Relaxed structures: SnSi4Ge5

One point defect at a time was put into SnSi4Ge5: Sn-on-Si antisite (site 4 of 4); Ge vacancy (site 3 of 5); Ge vacancy (site 5 of 5). The perfect cell has 30 atoms. Its lattice was held, and the atoms relaxed.

A neutral Sn-on-Si antisite (site 4 of 4) in SnSi4Ge5 (Cm), 30-atom cell, relaxed in PBE (GPAW):
30
Lattice="-4.7134 -4.7661 -6.0727 -4.7134 -4.7661 6.0727 -2.7132 9.532 0" pbc="T T T"
Ge -7.233 0.389 -4.054
Si -5.357 1.907 -4.077
Si -6.646 -1.949 -4.036
Ge -6.243 4.175 -4.03
Ge -3.944 1.465 -2.158
Ge -6.821 -6.066 -2
Si -4.797 -4.739 -2.036
Ge -5.338 -2.37 -2.031
Si -3.388 -0.89 -2.043
Sn -8.802 0.924 -2.042
Ge -10.07 -7.177 0
Si -8.16 -5.664 0
Ge -8.758 -3.307 0
Si -6.678 -2.031 0
Ge -2.094 -1.234 0
Si -0.03 0.003 0
Ge -7.368 0.25 0
Sn -5.362 1.904 0
Ge -6.277 4.347 0
Sn -4.056 5.767 0
Ge -6.821 -6.066 2
Si -4.797 -4.739 2.036
Ge -5.338 -2.37 2.031
Si -3.388 -0.89 2.043
Sn -8.802 0.924 2.042
Ge -3.944 1.465 2.158
Si -6.646 -1.949 4.036
Ge -6.243 4.175 4.03
Ge -7.233 0.389 4.054
Si -5.357 1.907 4.077

A neutral Ge vacancy (site 3 of 5) in SnSi4Ge5 (Cm), 30-atom cell, relaxed in PBE (GPAW):
29
Lattice="-4.7134 -4.7661 -6.0727 -4.7134 -4.7661 6.0727 -2.7132 9.532 0" pbc="T T T"
Ge -7.273 0.334 -4.591
Si -6.711 -2.022 -4.12
Si -5.336 1.77 -4.078
Ge -6.146 4.082 -4.007
Sn -8.695 0.868 -2.255
Ge -5.373 -2.42 -2.091
Ge -6.801 -6.137 -2.013
Si -4.748 -4.802 -2.022
Si -3.405 -0.992 -2.047
Ge -4.043 1.381 -1.983
Si -8.135 -5.784 0
Ge -8.653 -3.336 0
Si -6.601 -1.958 0
Sn -2.055 -2.005 0
Ge -7.229 0.421 0
Si -5.35 2.017 0
Ge -0.644 2.134 0
Ge -6.054 4.472 0
Si -2.668 9.272 0
Ge -6.801 -6.137 2.013
Si -4.748 -4.802 2.022
Si -3.405 -0.992 2.047
Ge -4.043 1.381 1.983
Ge -5.373 -2.42 2.091
Sn -8.695 0.868 2.255
Ge -6.146 4.082 4.007
Si -6.711 -2.022 4.12
Si -5.336 1.77 4.078
Ge -7.273 0.334 4.591

A neutral Ge vacancy (site 5 of 5) in SnSi4Ge5 (Cm), 30-atom cell, relaxed in PBE (GPAW):
29
Lattice="-4.7134 -4.7661 -6.0727 -4.7134 -4.7661 6.0727 -2.7132 9.532 0" pbc="T T T"
Si -6.567 -1.842 -4.048
Ge -7.157 0.547 -4.048
Si -5.228 2.079 -4.048
Sn -5.803 4.758 -4.048
Ge -6.736 -6.01 -2.023
Si -4.707 -4.637 -1.95
Ge -5.319 -2.266 -1.957
Si -3.324 -0.861 -2.049
Ge -3.97 1.499 -2.037
Sn -8.657 0.982 -1.822
Sn -3.944 5.748 -0.202
Ge -10.033 -7.032 -0.067
Si -8.038 -5.627 0.024
Ge -8.684 -3.267 0.013
Ge -2.023 -1.244 -0.001
Si -5.314 1.897 0.031
Ge -6.131 4.209 0.01
Si -6.657 -1.877 0.067
Ge -7.265 0.452 0.532
Ge -6.805 -6.397 2.024
Ge -5.317 -2.504 2.024
Si -3.368 -0.894 2.024
Ge -3.916 1.546 2.024
Si -7.446 4.598 2.024
Ge -7.265 0.452 3.516
Si -6.657 -1.877 3.981
Si -5.314 1.897 4.018
Ge -6.131 4.209 4.039
Si -4.707 -4.637 5.999
